Monoclinic Cd2ZnTe3 from first principles

Cd2ZnTe3 was built from Cd2ZnTe3 (Imm2; itself made from CdTe by substitution) by rearranging the Zn and Cd atoms into a pattern of space group Cm.

The geometry is from PBEsol (420 eV cutoff) under symmetry constraints. Single-point runs followed with the hybrid HSEsol. Values from the machine-learned potential PET-MAD-S 1.6+D3(BJ) follow a separate relaxation.

Computing times, on virtual CPUs of a shared Intel Xeon (Granite Rapids) server
Method | k-points | One run
PBEsol | 4×4×3 | 2.7 min on 2 CPUs
HSEsol | 2×2×2 | 3 min on 4 CPUs
PET-MAD-S 1.6+D3(BJ) | n/a | under 1 s on 1 CPU
One run is the wall time to compute the 12-atom cell from scratch, at fixed geometry with those k-points, plus any analysis of its bands, orbitals and charges, which differs between methods.

Spin-orbit coupling is left out of the properties listed below, though the crystal holds Te.

The crystal is monoclinic (Cm). Its primitive cell in fractional coordinates:
a, b, c = 7.766, 7.766, 7.785 Å; α, β, γ = 80.44°, 80.44°, 120.02°
Zn 0.0007 0.9997 0.4988
Zn 0.3331 0.6673 0.4988
Cd 0.4964 0.5033 0.0035
Cd 0.8367 0.1631 0.0035
Cd 0.6674 0.334 0.4969
Cd 0.1653 0.8319 0.0027
Te 0.7057 0.022 0.3853
Te 0.2123 0.5479 0.8578
Te 0.0536 0.7202 0.3841
Te 0.5439 0.2106 0.8773
Te 0.8812 0.8789 0.8578
Te 0.3553 0.3724 0.3853

Property | Method and value
Band gap (eV) | PBEsol gives 0.72, HSEsol gives 1.62
Formation energy (eV/atom) | PBEsol gives −0.378, PET-MAD-S 1.6+D3(BJ) gives −0.542
Volume per atom (Å³) | PBEsol gives 31.95, PET-MAD-S 1.6+D3(BJ) gives 32.20
Bulk modulus (GPa) | PET-MAD-S 1.6+D3(BJ) gives 43

In PBEsol the gap is direct in this ordered cell; the valence edge is mainly Te p; the conduction edge is mainly Cd s, Te s and Zn s.

At 0 K, PET-MAD-S 1.6+D3(BJ) finds no imaginary vibration at the zone centre. In PBEsol another ordering, of space group Cc, lies 6 meV/atom lower.